Relaxed structures: GeSb2Te4

In GeSb2Te4, one Sb atom in 8 (site 2 of 2) was replaced by Mg or Bi. All runs used one cell of 28 atoms, in which the atoms and the lattice relaxed.

Mg substituting for Sb (site 2 of 2) in GeSb2Te4 (R3m), 1 in 8, relaxed in r2SCAN+rVV10 (VASP):
{"group": "R3m", "cell": {"a": 8.445, "c": 41.606}, "sites": [["Ge", "3a", 0, 0, 0.427], ["Ge", "9b", 0.1673, 0.3346, 0.7625], ["Mg", "3a", 0, 0, 0.9995], ["Sb", "3a", 0, 0, 0.5736], ["Sb", "9b", 0.0022, 0.5011, 0.0037], ["Sb", "9b", 0.0032, 0.5016, 0.5742], ["Te", "3a", 0, 0, 0.13], ["Te", "3a", 0, 0, 0.2889], ["Te", "3a", 0, 0, 0.7121], ["Te", "3a", 0, 0, 0.8652], ["Te", "9b", 0.0016, 0.5008, 0.129], ["Te", "9b", 0.0116, 0.5058, 0.7094], ["Te", "9b", 0.1673, 0.3345, 0.1994], ["Te", "9b", 0.1707, 0.3414, 0.6231]]}

Mg substituting for Sb (site 2 of 2) in GeSb2Te4 (R3m), 1 in 8, relaxed in rev-vdW-DF2 (VASP):
{"group": "R3m", "cell": {"a": 8.501, "c": 41.102}, "sites": [["Ge", "3a", 0, 0, 0.4275], ["Ge", "9b", 0.1676, 0.3351, 0.7635], ["Mg", "3a", 0, 0, 0.0001], ["Sb", "3a", 0, 0, 0.5731], ["Sb", "9b", 0.0018, 0.5009, 0.0035], ["Sb", "9b", 0.0029, 0.5014, 0.5726], ["Te", "3a", 0, 0, 0.1321], ["Te", "3a", 0, 0, 0.2883], ["Te", "3a", 0, 0, 0.713], ["Te", "3a", 0, 0, 0.8628], ["Te", "9b", 0.0024, 0.5012, 0.1308], ["Te", "9b", 0.0121, 0.5061, 0.7103], ["Te", "9b", 0.1677, 0.3355, 0.1974], ["Te", "9b", 0.1709, 0.3418, 0.6229]]}

Bi substituting for Sb (site 2 of 2) in GeSb2Te4 (R3m), 1 in 8, relaxed in r2SCAN+rVV10 (VASP):
{"group": "R3m", "cell": {"a": 8.514, "c": 42.068}, "sites": [["Bi", "3a", 0, 0, 0.9991], ["Ge", "3a", 0, 0, 0.571], ["Ge", "9b", 0.1675, 0.335, 0.9045], ["Sb", "3a", 0, 0, 0.4285], ["Sb", "9b", 0.1669, 0.3338, 0.7589], ["Sb", "9b", 0.1676, 0.3351, 0.33], ["Te", "3a", 0, 0, 0.1328], ["Te", "3a", 0, 0, 0.2891], ["Te", "3a", 0, 0, 0.7106], ["Te", "3a", 0, 0, 0.872], ["Te", "9b", 0.0009, 0.5005, 0.8713], ["Te", "9b", 0.0042, 0.5021, 0.2888], ["Te", "9b", 0.1682, 0.3363, 0.467], ["Te", "9b", 0.1693, 0.3386, 0.0451]]}

Bi substituting for Sb (site 2 of 2) in GeSb2Te4 (R3m), 1 in 8, relaxed in rev-vdW-DF2 (VASP):
{"group": "R3m", "cell": {"a": 8.583, "c": 41.241}, "sites": [["Bi", "3a", 0, 0, 0.0017], ["Ge", "3a", 0, 0, 0.4305], ["Ge", "9b", 0.0013, 0.5007, 0.4302], ["Sb", "3a", 0, 0, 0.5703], ["Sb", "9b", 0, 0.5, 0.5723], ["Sb", "9b", 0.0012, 0.5006, 0.0032], ["Te", "3a", 0, 0, 0.1308], ["Te", "3a", 0, 0, 0.2887], ["Te", "3a", 0, 0, 0.712], ["Te", "3a", 0, 0, 0.8641], ["Te", "9b", 0.0024, 0.5012, 0.8634], ["Te", "9b", 0.005, 0.5025, 0.2878], ["Te", "9b", 0.1672, 0.3343, 0.4647], ["Te", "9b", 0.169, 0.338, 0.0458]]}
